Computed properties of Sc3AlN (Cmmm)

Sc3AlN was built from Sc3AlO (Cmmm) by replacing O by N.

Our DFT code relaxed the cell in r2SCAN, with our DFT code's soft PAW datasets, plane waves to 500 eV, Gaussian smearing of 0.1 eV. A copy was also relaxed with the hybrid HSE06 (our DFT code) and PBEsol (our DFT code).

Computing times, on virtual CPUs of a shared AMD EPYC server
Method | k-points | One run
r2SCAN (our DFT code) | 6×6×7 | 60 s on 1 CPU
PBEsol (our DFT code) | 6×6×7 | 40 s on 1 CPU
TM (VASP) | 6×6×7 | not given
r2SCAN+D3(BJ)-ATM (our DFT code) | 6×6×7 | 35 s on 1 CPU
HSE06 (our DFT code) | 6×6×7 | 38 s on 6 CPUs
One run is the wall time to compute the 10-atom cell from scratch, at fixed geometry with those k-points, plus any analysis of its bands, orbitals and charges, which differs between methods.

The resistivity is only the part that phonons cause in a perfect, ordered crystal, by the Boltzmann equation with harmonic phonons and no thermal expansion. In tests, half of 74 compounds measured 1.1 to 2 times r2SCAN's value, or 1.2 to 2.1 times PBEsol's, in part from their defects. A quarter measured more, carbides often several times as much, and a few about a third less than was computed. The mean over directions is the inverse of the mean conductivity, and is near a polycrystal's value. HSE06 tends to make a metal's bands too wide and its moments too large, so a GGA is often nearer to measurement.

Property | Method and value
Formation energy (eV/atom) | r2SCAN gives −1.137, HSE06 gives −1.098, PBEsol gives −1.087
Volume per atom (Å³) | r2SCAN gives 17.28, HSE06 gives 17.25, PBEsol gives 16.88
Resistivity from phonons at 300 K (mean over directions), in μΩ cm | r2SCAN gives 59.6, PBEsol gives 51.2
Bulk modulus (GPa) | PBEsol gives 106

It has no band gap in r2SCAN, and the states at the Fermi level are mainly Sc d. It has none in HSE06 either.

A sample of this composition has been made, with a cell that fits Pm-3m (Höglund et al., 2008).

At 0 K, r2SCAN finds no imaginary vibration in a supercell of 120 atoms.

The crystal is orthorhombic, Cmmm (No. 65), with a = 6.241 Å, b = 12.628 Å, c = 4.385 Å. Its sites are N 4i (0, 0.1294, 0); Al 4j (0, 0.3803, 1/2); Sc 4e (1/4, 1/4, 0), 4g (0.240, 0, 0), 4j (0, 0.1341, 1/2).